Computed properties of ScTaAs2Cl2 (P2/m)

The starting structure is that of NbSe2 (P-3m1), with Se replaced by equal parts of As and Cl and Nb replaced by equal parts of Sc and Ta in one ordered arrangement.

Our DFT code relaxed the cell in PBE+D3(BJ), with our DFT code's soft PAW datasets, plane waves to 420 eV, Gaussian smearing of 0.1 eV.

Computing times, on virtual CPUs of a shared Intel Xeon (Granite Rapids) server
Method | k-points | One run
PBE+D3(BJ) (our DFT code) | 6×11×6 | 77 s on 1 CPU
r2SCAN+rVV10 (VASP) | 6×11×6 | not given
One run is the wall time to compute the 6-atom cell from scratch, at fixed geometry with those k-points, plus any analysis of its bands, orbitals and charges, which differs between methods.

A machine-learned potential finds that this structure, once disturbed, distorts and gains at least 46 meV per atom. The density of states is a broadened average over interpolated bands, and can be 20% or more from the value at the Fermi level itself.

Method | Formation energy (eV/atom) | Volume per atom (Å³) | Density of states at E_F (states/eV per atom)
PBE+D3(BJ) | −0.775 | 20.43 | 0.40

It has no band gap in PBE+D3(BJ), and the states at the Fermi level are mainly As p, Ta d and Sc d.

Monoclinic, P2/m (No. 10), with a = 6.318 Å, b = 3.071 Å, c = 6.410 Å, β = 99.7°
Cl 2m (0.256, 0, 0.356)
Sc 1a (0, 0, 0)
As 2n (0.712, 1/2, 0.154)
Ta 1f (0, 1/2, 1/2)